Computed properties of AgAuInAlS2Se2 (C2)

AgAuInAlS2Se2 was built from Cu2InAlS2Se2 (C2) by replacing Cu by Au, then replacing 50% of the Au by Ag in an ordered pattern.

The geometry is from HSE06 (our DFT code, 420 eV cutoff) under symmetry constraints. Values from r2SCAN (our DFT code) and the machine-learned potential MACE-MPA-0+D3(BJ) follow a separate relaxation.

Computing times, on virtual CPUs of a shared AMD EPYC server
Method | k-points | One run
HSE06 (our DFT code) | 5×5×6 | 1.7 min on 4 CPUs
r2SCAN (our DFT code) | 5×5×6 | 2.1 min on 1 CPU
LAK (VASP) | 5×5×6 | not given
OFR2 (VASP) | 5×5×6 | not given
r2SCANh (our DFT code) | 3×3×3 | 2 min on 1 CPU
MACE-MPA-0+D3(BJ) | n/a | under 1 s on 1 CPU
One run is the wall time to compute the 8-atom cell from scratch, at fixed geometry with those k-points, plus any analysis of its bands, orbitals and charges, which differs between methods. Semilocal runs correct the energies, forces and stresses of r2SCANh (our DFT code) for a coarse k-mesh, and a single run's time leaves them out.

An atom moved by 1.1 Å as the cell relaxed, so its bonds may not be those that it was built with. The formation energy's elemental references include the S8 molecule.

Property | HSE06 | r2SCAN | MACE-MPA-0+D3(BJ)
Band gap (eV) | 1.64 | 1.17 | n/a
Formation energy (eV/atom) | −0.604 | −0.616 | −0.496
Volume per atom (Å³) | 24.49 | 24.37 | 23.81
Harmonic-mean electron mass (m_e) | n/a | 0.216 | n/a
Harmonic-mean hole mass (m_e) | n/a | 1.07 | n/a

In HSE06 the gap is indirect. Local-orbital PBEsol in the program PySCF disagrees on the band gap, giving 0.57 eV. PBEsol in our DFT code disagrees on the band gap, giving 0.62 eV.

At 0 K, HSE06 finds no imaginary vibration at the zone centre, though PBEsol in our DFT code finds a vibration that is very soft or unstable.

The crystal is monoclinic, C2 (No. 5), with a = 8.183 Å, b = 11.361 Å, c = 5.785 Å, β = 133.2°. Its sites are Al 2b (0, 0.2535, 1/2); S 4c (0.210, 0.3790, 0.478); Ag 2a (0, 0.9949, 0); Au 2b (0, 0.8183, 1/2); Se 4c (0.259, 0.6461, 0.017); In 2a (0, 0.5099, 0). Al has 2 S at 2.30 and 2 Se at 2.38 Å; In has 2 S at 2.51 and 2 Se at 2.57 Å; Ag has 2 S at 2.58 and 2 Se at 2.67 Å.